Orthorhombic Gd2IrPdSi2 from first principles

The starting structure is that of Ce2IrRhGe2 (Pmc21), with Ce replaced by Gd, Rh replaced by Pd, and Ge replaced by Si.

VASP relaxed the atoms and the lattice in PBE+U, with PBE PAW potentials (Si, Pd, Gd, Ir), a 520 eV cutoff, Gaussian smearing of 0.1 eV, U = 6 eV on Gd f and 6×4×4 k-points along the computed cell's own vectors. The spins are collinear and spin–orbit coupling is left out, so no moment has an orbital part. An atom's moment is the part within a sphere round it, so the atoms' moments needn't add up to the cell's. In a test, a search of spin orders like the one below ended with antiparallel spins for three in four known antiferromagnets, and with parallel ones for seven in eight ferromagnets.

Computing times, on virtual CPUs of a shared Intel Xeon server
Method | k-points | Work | Runs | Total CPU time
PBE+U (VASP) | 6×4×4 | 1 cell of 12 atoms, relaxed | 6 | 42 h
A total includes any relaxation, mostly from another method's geometry, and further runs for band edges, spin states, other properties or references, whose cells and meshes can differ.

The PBE+U formation energy is against the pure elements, each relaxed by the same method, and has no fitted corrections. In a test on known compounds, such values lay typically 0.05 eV per atom from measured enthalpies, and over 0.18 in one case of ten. It doesn't show whether the crystal is stable against other compounds.

The crystal is orthorhombic (Pmc21). Its 12-atom cell in extended XYZ format, in Å:
12
Lattice="4.3394 0 0 0 7.456 0 0 0 7.0755" pbc="T T T"
Si 2.17 4.861 1.317
Si 2.17 2.595 4.854
Si 0 6.19 5.733
Si 0 1.267 2.196
Pd 0 6.237 1.354
Pd 0 1.219 4.892
Gd 2.17 7.075 3.597
Gd 2.17 0.381 0.059
Gd 0 4.13 3.489
Gd 0 3.326 7.026
Ir 2.17 4.984 5.737
Ir 2.17 2.472 2.199

Spin moments in μB, in the same order of atoms:
PBE+U: −0.01 −0.01 −0.01 −0.01 −0.01 −0.01 6.92 6.92 6.91 6.91 −0.03 −0.03

Property | Method and value
Net spin moment of the 12-atom cell | PBE+U gives 28.83 μB
Formation energy | PBE+U gives −0.940 eV/atom
Volume | PBE+U gives 19.08 Å³ per atom

In PBE+U the state given has parallel spins, and no gap or one of under 0.1 eV. Its spins started with sizes of 7 μB on Gd. The crystal was first relaxed from a start with parallel spins, and two other patterns of signs were then tried at that geometry. The first state is the one given. The nearest other had antiparallel spins that cancel, and lay within 1 meV per atom of Gd of it, above or below. So small a difference leaves the true order open. The relaxation kept the symmetry of the atoms and their starting spins. Any distortions of under 0.02 Å were then averaged out.